Relaxed structures: Ga4NP2Sb

A uniaxial stress strained Ga4NP2Sb along [1-100]. Positive strain is tensile. Indices refer to the conventional cell of the ordered crystal (P3m1). The atoms and the rest of the lattice relaxed, so that the only stress is the imposed one.

Ga4NP2Sb (P3m1), relaxed in HSE06:
{"group": "P3m1", "cell": {"a": 3.805, "c": 12.705}, "sites": [["Ga", "1b", "1/3", "2/3", 0.0319], ["Ga", "1b", "1/3", "2/3", 0.4721], ["Ga", "1c", "2/3", "1/3", 0.2216], ["Ga", "1c", "2/3", "1/3", 0.781], ["N", "1b", "1/3", "2/3", 0.1849], ["P", "1c", "2/3", "1/3", 0.4107], ["P", "1c", "2/3", "1/3", 0.9638], ["Sb", "1b", "1/3", "2/3", 0.6819]]}

Ga4NP2Sb (P3m1), relaxed in HISS:
{"group": "P3m1", "cell": {"a": 3.781, "c": 12.604}, "sites": [["Ga", "1b", "1/3", "2/3", 0.0315], ["Ga", "1b", "1/3", "2/3", 0.4725], ["Ga", "1c", "2/3", "1/3", 0.2223], ["Ga", "1c", "2/3", "1/3", 0.7804], ["N", "1b", "1/3", "2/3", 0.1847], ["P", "1c", "2/3", "1/3", 0.411], ["P", "1c", "2/3", "1/3", 0.9635], ["Sb", "1b", "1/3", "2/3", 0.6821]]}

Ga4NP2Sb (P3m1), -2% uniaxial strain along [1-100], relaxed in r2SCAN:
{"group": "Cm", "cell": {"a": 6.46, "b": 3.837, "c": 12.705, "beta": 90.08}, "sites": [["Ga", "2a", 0.1607, 0.5, 0.2221], ["Ga", "2a", 0.1684, 0.5, 0.7811], ["Ga", "2a", 0.3336, 0, 0.0315], ["Ga", "2a", 0.3338, 0, 0.4726], ["N", "2a", 0.3339, 0, 0.1847], ["P", "2a", 0.1702, 0.5, 0.9634], ["P", "2a", 0.1702, 0.5, 0.4108], ["Sb", "2a", 0.3292, 0, 0.6819]]}

Ga4NP2Sb (P3m1), -2% uniaxial strain along [1-100], relaxed in PBEsol:
{"group": "Cm", "cell": {"a": 6.428, "b": 3.82, "c": 12.721, "beta": 90.04}, "sites": [["Ga", "2a", 0.1621, 0.5, 0.2209], ["Ga", "2a", 0.1688, 0.5, 0.7826], ["Ga", "2a", 0.3331, 0, 0.0326], ["Ga", "2a", 0.3338, 0, 0.4717], ["N", "2a", 0.3329, 0, 0.1854], ["P", "2a", 0.1702, 0.5, 0.9642], ["P", "2a", 0.1706, 0.5, 0.4099], ["Sb", "2a", 0.3284, 0, 0.6807]]}

Ga4NP2Sb (P3m1), -2% uniaxial strain along [1-100], relaxed in HSE06:
{"group": "Cm", "cell": {"a": 6.46, "b": 3.839, "c": 12.731, "beta": 90.08}, "sites": [["Ga", "2a", 0.1607, 0.5, 0.2218], ["Ga", "2a", 0.1684, 0.5, 0.7812], ["Ga", "2a", 0.3335, 0, 0.032], ["Ga", "2a", 0.3338, 0, 0.4726], ["N", "2a", 0.334, 0, 0.1848], ["P", "2a", 0.1703, 0.5, 0.9635], ["P", "2a", 0.1704, 0.5, 0.4104], ["Sb", "2a", 0.329, 0, 0.6816]]}

Ga4NP2Sb (P3m1), -2% uniaxial strain along [1-100], relaxed in HISS:
{"group": "Cm", "cell": {"a": 6.418, "b": 3.821, "c": 12.624, "beta": 90.05}, "sites": [["Ga", "2a", 0.1595, 0.5, 0.2226], ["Ga", "2a", 0.1695, 0.5, 0.7804], ["Ga", "2a", 0.3332, 0, 0.473], ["Ga", "2a", 0.3336, 0, 0.0316], ["N", "2a", 0.3344, 0, 0.1845], ["P", "2a", 0.1701, 0.5, 0.4108], ["P", "2a", 0.1707, 0.5, 0.9632], ["Sb", "2a", 0.329, 0, 0.6819]]}

Ga4NP2Sb (P3m1), -1% uniaxial strain along [1-100], relaxed in r2SCAN:
{"group": "Cm", "cell": {"a": 6.526, "b": 3.823, "c": 12.683, "beta": 90.05}, "sites": [["Ga", "2a", 0.163, 0.5, 0.2221], ["Ga", "2a", 0.1678, 0.5, 0.7807], ["Ga", "2a", 0.3334, 0, 0.4726], ["Ga", "2a", 0.3336, 0, 0.0312], ["N", "2a", 0.334, 0, 0.1847], ["P", "2a", 0.1683, 0.5, 0.411], ["P", "2a", 0.1686, 0.5, 0.9634], ["Sb", "2a", 0.3312, 0, 0.6822]]}

Ga4NP2Sb (P3m1), -1% uniaxial strain along [1-100], relaxed in PBEsol:
{"group": "Cm", "cell": {"a": 6.493, "b": 3.807, "c": 12.695, "beta": 90.02}, "sites": [["Ga", "2a", 0.1638, 0.5, 0.221], ["Ga", "2a", 0.1681, 0.5, 0.7821], ["Ga", "2a", 0.3333, 0, 0.0323], ["Ga", "2a", 0.3334, 0, 0.4717], ["N", "2a", 0.3334, 0, 0.1855], ["P", "2a", 0.1685, 0.5, 0.4102], ["P", "2a", 0.1686, 0.5, 0.9642], ["Sb", "2a", 0.3309, 0, 0.681]]}

Ga4NP2Sb (P3m1), -1% uniaxial strain along [1-100], relaxed in HSE06:
{"group": "Cm", "cell": {"a": 6.526, "b": 3.824, "c": 12.715, "beta": 90.04}, "sites": [["Ga", "2a", 0.163, 0.5, 0.2217], ["Ga", "2a", 0.1678, 0.5, 0.7811], ["Ga", "2a", 0.3334, 0, 0.4724], ["Ga", "2a", 0.3336, 0, 0.032], ["N", "2a", 0.334, 0, 0.1849], ["P", "2a", 0.1683, 0.5, 0.4106], ["P", "2a", 0.1687, 0.5, 0.9637], ["Sb", "2a", 0.3312, 0, 0.6818]]}

Ga4NP2Sb (P3m1), -1% uniaxial strain along [1-100], relaxed in HISS:
{"group": "Cm", "cell": {"a": 6.483, "b": 3.806, "c": 12.61, "beta": 90.02}, "sites": [["Ga", "2a", 0.1621, 0.5, 0.2225], ["Ga", "2a", 0.1687, 0.5, 0.7803], ["Ga", "2a", 0.333, 0, 0.4727], ["Ga", "2a", 0.3337, 0, 0.0315], ["N", "2a", 0.3344, 0, 0.1846], ["P", "2a", 0.1681, 0.5, 0.4109], ["P", "2a", 0.1691, 0.5, 0.9633], ["Sb", "2a", 0.331, 0, 0.6821]]}

Ga4NP2Sb (P3m1), +1% uniaxial strain along [1-100], relaxed in r2SCAN:
{"group": "Cm", "cell": {"a": 6.658, "b": 3.784, "c": 12.656, "beta": 90.09}, "sites": [["Ga", "2a", 0.1665, 0.5, 0.4724], ["Ga", "2a", 0.1675, 0.5, 0.031], ["Ga", "2a", 0.3276, 0, 0.2222], ["Ga", "2a", 0.3347, 0, 0.7803], ["N", "2a", 0.1687, 0.5, 0.1848], ["P", "2a", 0.3346, 0, 0.4113], ["P", "2a", 0.3358, 0, 0.9636], ["Sb", "2a", 0.1645, 0.5, 0.6825]]}

Ga4NP2Sb (P3m1), +1% uniaxial strain along [1-100], relaxed in PBEsol:
{"group": "Cm", "cell": {"a": 6.624, "b": 3.765, "c": 12.663, "beta": 90.04}, "sites": [["Ga", "2a", 0.1667, 0.5, 0.4716], ["Ga", "2a", 0.1669, 0.5, 0.0319], ["Ga", "2a", 0.3294, 0, 0.2211], ["Ga", "2a", 0.3348, 0, 0.7816], ["N", "2a", 0.1675, 0.5, 0.1856], ["P", "2a", 0.335, 0, 0.4106], ["P", "2a", 0.3354, 0, 0.9643], ["Sb", "2a", 0.1644, 0.5, 0.6814]]}

Ga4NP2Sb (P3m1), +1% uniaxial strain along [1-100], relaxed in HSE06:
{"group": "Cm", "cell": {"a": 6.657, "b": 3.787, "c": 12.687, "beta": 90.09}, "sites": [["Ga", "2a", 0.1666, 0.5, 0.4721], ["Ga", "2a", 0.1675, 0.5, 0.0317], ["Ga", "2a", 0.328, 0, 0.2217], ["Ga", "2a", 0.3344, 0, 0.7807], ["N", "2a", 0.1687, 0.5, 0.1849], ["P", "2a", 0.3347, 0, 0.4109], ["P", "2a", 0.3357, 0, 0.9638], ["Sb", "2a", 0.1646, 0.5, 0.6821]]}

Ga4NP2Sb (P3m1), +1% uniaxial strain along [1-100], relaxed in HISS:
{"group": "Cm", "cell": {"a": 6.614, "b": 3.759, "c": 12.586, "beta": 90.1}, "sites": [["Ga", "2a", 0.1664, 0.5, 0.4726], ["Ga", "2a", 0.1679, 0.5, 0.0312], ["Ga", "2a", 0.326, 0, 0.2226], ["Ga", "2a", 0.3348, 0, 0.7799], ["N", "2a", 0.1698, 0.5, 0.1846], ["P", "2a", 0.3345, 0, 0.4112], ["P", "2a", 0.3362, 0, 0.9634], ["Sb", "2a", 0.1644, 0.5, 0.6824]]}

Ga4NP2Sb (P3m1), +2% uniaxial strain along [1-100], relaxed in r2SCAN:
{"group": "Cm", "cell": {"a": 6.724, "b": 3.761, "c": 12.649, "beta": 90.28}, "sites": [["Ga", "2a", 0.1658, 0.5, 0.4723], ["Ga", "2a", 0.1696, 0.5, 0.0308], ["Ga", "2a", 0.3188, 0, 0.2224], ["Ga", "2a", 0.336, 0, 0.7802], ["N", "2a", 0.1734, 0.5, 0.1846], ["P", "2a", 0.3351, 0, 0.4115], ["P", "2a", 0.3391, 0, 0.9636], ["Sb", "2a", 0.1622, 0.5, 0.6827]]}

Ga4NP2Sb (P3m1), +2% uniaxial strain along [1-100], relaxed in PBEsol:
{"group": "Cm", "cell": {"a": 6.69, "b": 3.747, "c": 12.647, "beta": 90.12}, "sites": [["Ga", "2a", 0.1666, 0.5, 0.4715], ["Ga", "2a", 0.1676, 0.5, 0.0317], ["Ga", "2a", 0.3243, 0, 0.2212], ["Ga", "2a", 0.336, 0, 0.7813], ["N", "2a", 0.1694, 0.5, 0.1855], ["P", "2a", 0.3363, 0, 0.4108], ["P", "2a", 0.3376, 0, 0.9643], ["Sb", "2a", 0.1623, 0.5, 0.6816]]}

Ga4NP2Sb (P3m1), +2% uniaxial strain along [1-100], relaxed in HSE06:
{"group": "Cm", "cell": {"a": 6.723, "b": 3.767, "c": 12.675, "beta": 90.27}, "sites": [["Ga", "2a", 0.166, 0.5, 0.4721], ["Ga", "2a", 0.1695, 0.5, 0.0315], ["Ga", "2a", 0.3194, 0, 0.222], ["Ga", "2a", 0.3354, 0, 0.7804], ["N", "2a", 0.1734, 0.5, 0.1847], ["P", "2a", 0.3352, 0, 0.4112], ["P", "2a", 0.3388, 0, 0.9638], ["Sb", "2a", 0.1624, 0.5, 0.6823]]}

Ga4NP2Sb (P3m1), +2% uniaxial strain along [1-100], relaxed in HISS:
{"group": "Cm", "cell": {"a": 6.68, "b": 3.729, "c": 12.577, "beta": 90.73}, "sites": [["Ga", "2a", 0.1637, 0.5, 0.474], ["Ga", "2a", 0.1751, 0.5, 0.03], ["Ga", "2a", 0.3015, 0, 0.2246], ["Ga", "2a", 0.3365, 0, 0.7789], ["N", "2a", 0.1862, 0.5, 0.1832], ["P", "2a", 0.3321, 0, 0.4118], ["P", "2a", 0.3437, 0, 0.9627], ["Sb", "2a", 0.1612, 0.5, 0.6828]]}

Ga4NP2Sb (P3m1), +2% uniaxial strain along [1-100], other dimensions held, relaxed in r2SCAN:
{"group": "Cm", "cell": {"a": 6.724, "b": 3.806, "c": 12.665, "beta": 90.0}, "sites": [["Ga", "2a", 0.1657, 0.5, 0.5278], ["Ga", "2a", 0.1688, 0.5, 0.9693], ["Ga", "2a", 0.3238, 0, 0.7778], ["Ga", "2a", 0.335, 0, 0.2202], ["N", "2a", 0.1708, 0.5, 0.8155], ["P", "2a", 0.3342, 0, 0.5883], ["P", "2a", 0.3375, 0, 0.0363], ["Sb", "2a", 0.1643, 0.5, 0.3169]]}

Ga4NP2Sb (P3m1), +2% uniaxial strain along [1-100], other dimensions held, relaxed in HSE06:
{"group": "Cm", "cell": {"a": 6.723, "b": 3.806, "c": 12.705, "beta": 90.0}, "sites": [["Ga", "2a", 0.1657, 0.5, 0.5281], ["Ga", "2a", 0.1688, 0.5, 0.9685], ["Ga", "2a", 0.3237, 0, 0.7783], ["Ga", "2a", 0.3347, 0, 0.2197], ["N", "2a", 0.1711, 0.5, 0.8154], ["P", "2a", 0.3342, 0, 0.5887], ["P", "2a", 0.3375, 0, 0.0361], ["Sb", "2a", 0.1643, 0.5, 0.3173]]}

Ga4NP2Sb (P3m1), +2% uniaxial strain along [1-100], other dimensions held, relaxed in HISS:
{"group": "Cm", "cell": {"a": 6.68, "b": 3.781, "c": 12.607, "beta": 90.0}, "sites": [["Ga", "2a", 0.1645, 0.5, 0.5271], ["Ga", "2a", 0.1709, 0.5, 0.9693], ["Ga", "2a", 0.3166, 0, 0.7768], ["Ga", "2a", 0.3354, 0, 0.2209], ["N", "2a", 0.1758, 0.5, 0.816], ["P", "2a", 0.3329, 0, 0.5883], ["P", "2a", 0.3394, 0, 0.0367], ["Sb", "2a", 0.1644, 0.5, 0.3169]]}
